Relaxed structures: ZnSe

In ZnSe, a fraction x of the Zn atoms was replaced by Hg. Every composition used one cell of 8 atoms with 4 of these sites, and the atoms and the lattice relaxed.

ZnSe (F-43m), relaxed in BEEF-vdW (VASP):
{"group": "F-43m", "cell": {"a": 5.773}, "sites": [["Se", "4d", 0.25, 0.25, 0.75], ["Zn", "4a", 0, 0, 0]]}

Zn3HgSe4 (P-43m), relaxed in r2SCAN (VASP):
{"group": "P-43m", "cell": {"a": 5.794}, "sites": [["Hg", "1a", 0, 0, 0], ["Se", "4e", 0.2633, 0.2633, 0.7367], ["Zn", "3c", 0, 0.5, 0.5]]}

Zn3HgSe4 (P-43m), relaxed in LDA (GPAW):
{"group": "P-43m", "cell": {"a": 5.682}, "sites": [["Hg", "1a", 0, 0, 0], ["Se", "4e", 0.2635, 0.2635, 0.7365], ["Zn", "3c", 0, 0.5, 0.5]]}

Zn3HgSe4 (P-43m), relaxed in BEEF-vdW (VASP):
{"group": "P-43m", "cell": {"a": 5.915}, "sites": [["Hg", "1a", 0, 0, 0], ["Se", "4e", 0.2635, 0.2635, 0.7365], ["Zn", "3c", 0, 0.5, 0.5]]}

ZnHgSe2 (P-4m2), relaxed in BEEF-vdW (VASP):
{"group": "P-4m2", "cell": {"a": 4.25, "c": 6.144}, "sites": [["Hg", "1a", 0, 0, 0], ["Se", "2g", 0, 0.5, 0.2781], ["Zn", "1c", 0.5, 0.5, 0.5]]}

ZnHg3Se4 (P-43m), relaxed in r2SCAN (VASP):
{"group": "P-43m", "cell": {"a": 6.057}, "sites": [["Hg", "3d", 0, 0, 0.5], ["Se", "4e", 0.2643, 0.2643, 0.2643], ["Zn", "1b", 0.5, 0.5, 0.5]]}

ZnHg3Se4 (P-43m), relaxed in LDA (GPAW):
{"group": "P-43m", "cell": {"a": 5.938}, "sites": [["Hg", "3d", 0, 0, 0.5], ["Se", "4e", 0.2643, 0.2643, 0.2643], ["Zn", "1b", 0.5, 0.5, 0.5]]}

ZnHg3Se4 (P-43m), relaxed in BEEF-vdW (VASP):
{"group": "P-43m", "cell": {"a": 6.198}, "sites": [["Hg", "3d", 0, 0, 0.5], ["Se", "4e", 0.2648, 0.2648, 0.2648], ["Zn", "1b", 0.5, 0.5, 0.5]]}

HgSe (F-43m), relaxed in BEEF-vdW (VASP):
{"group": "F-43m", "cell": {"a": 6.346}, "sites": [["Hg", "4a", 0, 0, 0], ["Se", "4d", 0.25, 0.25, 0.75]]}
